Crystal record: Ag3AlGa2O6 (C2/m)

This crystal was built from AgAlO2 (R-3m) by replacing 66.7% of the Al by Ga in an ordered pattern.

Structure relaxed by r2SCAN in our DFT code. Also run on that structure: the hybrid HSE06 (VASP). Relaxed separately: PBEsol (our DFT code).

Computing times, on virtual CPUs of a shared AMD EPYC server
Method | k-points | One run
r2SCAN (our DFT code) | 6×6×4 | 58 s on 1 CPU
PBEsol (our DFT code) | 6×6×4 | 38 s on 1 CPU
r2SCAN+D3(BJ) (our DFT code) | 6×6×4 | 50 s on 1 CPU
TASK (VASP) | 6×6×4 | not given
HSE06 (VASP) | 3×3×2 | not given
One run is the wall time to compute the 12-atom cell from scratch, at fixed geometry with those k-points, plus any analysis of its bands, orbitals and charges, which differs between methods.

Property | Method and value
Band gap (eV) | r2SCAN gives 1.39, HSE06 gives 2.35, PBEsol gives 0.97
Formation energy (eV/atom) | r2SCAN gives −1.673, PBEsol gives −1.534
Volume per atom (Å³) | r2SCAN gives 11.64, PBEsol gives 11.59
Mean static permittivity | r2SCAN gives 10.4
Bulk modulus (GPa) | PBEsol gives 161
Harmonic-mean electron mass (m_e) | r2SCAN gives 0.400, PBEsol gives 0.382

In r2SCAN the gap is indirect; the valence edge is mainly Ag d and O p; the conduction edge is mainly Ag s, O s and Ag d. Local-orbital vdW-DF2 in the program SIESTA disagrees on the volume per atom, giving 13.12 Å³.

At 0 K, r2SCAN finds no imaginary vibration at the zone centre. Its r2SCAN energy of mixing from AgAlO2 and AgGaO2 in the R-3m structure is +4 meV/atom.

The crystal is monoclinic (C2/m). Its primitive cell in fractional coordinates:
a, b, c = 5.109, 5.109, 6.412 Å; α, β, γ = 97.63°, 105.41°, 60°
O 0.1033 0.01 0.3403
O 0.4571 0.3333 0.3404
O 0.7799 0.6567 0.3403
O 0.5634 0.6567 0.6597
O 0.8867 0.01 0.6597
O 0.2096 0.3333 0.6596
Ga 0.5 0 0.5
Ga 0.1667 0.6667 0.5
Al 0.8333 0.3333 0.5
Ag 0.999 0.0019 0
Ag 0.3333 0.3333 0
Ag 0.6676 0.6647 0

Al has 6 O at 1.92 Å; Ga has 6 O at 1.99 Å.